Relaxed structures: VO2

In VO2 at 2.5 GPa, every V atom was replaced by Ti, Nb or Hf. Each began in the structure of VO2, and the atoms and the lattice relaxed at 2.5 GPa within its symmetry.

VO2 (P42/mnm), at 2.5 GPa, spin-polarized, relaxed in BLYP (Quantum ESPRESSO):
{"group": "P4_2/mnm", "cell": {"a": 4.607, "c": 2.865}, "sites": [["O", "4f", 0.1996, 0.1996, 0], ["V", "2b", 0, 0, 0.5]]}

VO2 (P42/mnm), at 2.5 GPa, spin-polarized, relaxed in MS-PBEl (VASP):
{"group": "P4_2/mnm", "cell": {"a": 4.564, "c": 2.842}, "sites": [["O", "4f", 0.1995, 0.1995, 0], ["V", "2b", 0, 0, 0.5]]}

TiO2 (P42/mnm), at 2.5 GPa, relaxed in r2SCAN (our DFT code):
{"group": "P4_2/mnm", "cell": {"a": 4.577, "c": 2.948}, "sites": [["O", "4f", 0.1958, 0.1958, 0], ["Ti", "2b", 0, 0, 0.5]]}

TiO2 (P42/mnm), at 2.5 GPa, relaxed in PBEsol (our DFT code):
{"group": "P4_2/mnm", "cell": {"a": 4.571, "c": 2.933}, "sites": [["O", "4f", 0.1959, 0.1959, 0], ["Ti", "2b", 0, 0, 0.5]]}

TiO2 (P42/mnm), at 2.5 GPa, relaxed in BLYP (Quantum ESPRESSO):
{"group": "P4_2/mnm", "cell": {"a": 4.665, "c": 2.983}, "sites": [["O", "4f", 0.1951, 0.1951, 0], ["Ti", "2b", 0, 0, 0.5]]}

TiO2 (P42/mnm), at 2.5 GPa, relaxed in MS-PBEl (VASP):
{"group": "P4_2/mnm", "cell": {"a": 4.617, "c": 2.969}, "sites": [["O", "4f", 0.1955, 0.1955, 0], ["Ti", "2b", 0, 0, 0.5]]}

TiO2 (P42/mnm), at 2.5 GPa, relaxed in HSE06 (our DFT code):
{"group": "P4_2/mnm", "cell": {"a": 4.562, "c": 2.939}, "sites": [["O", "4f", 0.1951, 0.1951, 0], ["Ti", "2b", 0, 0, 0.5]]}

NbO2 (P42/mnm), at 2.5 GPa, relaxed in r2SCAN (our DFT code):
{"group": "P4_2/mnm", "cell": {"a": 4.929, "c": 2.88}, "sites": [["Nb", "2b", 0, 0, 0.5], ["O", "4f", 0.2132, 0.2132, 0]]}

NbO2 (P42/mnm), at 2.5 GPa, relaxed in BLYP (Quantum ESPRESSO):
{"group": "P4_2/mnm", "cell": {"a": 4.976, "c": 2.96}, "sites": [["Nb", "2b", 0, 0, 0.5], ["O", "4f", 0.2098, 0.2098, 0]]}

NbO2 (P42/mnm), at 2.5 GPa, relaxed in MS-PBEl (VASP):
{"group": "P4_2/mnm", "cell": {"a": 4.953, "c": 2.875}, "sites": [["Nb", "2b", 0, 0, 0.5], ["O", "4f", 0.2136, 0.2136, 0]]}

NbO2 (P42/mnm), at 2.5 GPa, relaxed in HSE06 (our DFT code):
{"group": "P4_2/mnm", "cell": {"a": 4.919, "c": 2.852}, "sites": [["Nb", "2b", 0, 0, 0.5], ["O", "4f", 0.2146, 0.2146, 0]]}

HfO2 (P42/mnm), at 2.5 GPa, relaxed in r2SCAN (our DFT code):
{"group": "P4_2/mnm", "cell": {"a": 4.817, "c": 3.213}, "sites": [["Hf", "2b", 0, 0, 0.5], ["O", "4f", 0.1951, 0.1951, 0]]}

HfO2 (P42/mnm), at 2.5 GPa, relaxed in PBEsol (our DFT code):
{"group": "P4_2/mnm", "cell": {"a": 4.809, "c": 3.202}, "sites": [["Hf", "2b", 0, 0, 0.5], ["O", "4f", 0.1951, 0.1951, 0]]}

HfO2 (P42/mnm), at 2.5 GPa, relaxed in BLYP (Quantum ESPRESSO):
{"group": "P4_2/mnm", "cell": {"a": 4.89, "c": 3.247}, "sites": [["Hf", "2b", 0, 0, 0.5], ["O", "4f", 0.1949, 0.1949, 0]]}

HfO2 (P42/mnm), at 2.5 GPa, relaxed in MS-PBEl (VASP):
{"group": "P4_2/mnm", "cell": {"a": 4.821, "c": 3.205}, "sites": [["Hf", "2b", 0, 0, 0.5], ["O", "4f", 0.1949, 0.1949, 0]]}

HfO2 (P42/mnm), at 2.5 GPa, relaxed in HSE06 (our DFT code):
{"group": "P4_2/mnm", "cell": {"a": 4.818, "c": 3.217}, "sites": [["Hf", "2b", 0, 0, 0.5], ["O", "4f", 0.1946, 0.1946, 0]]}
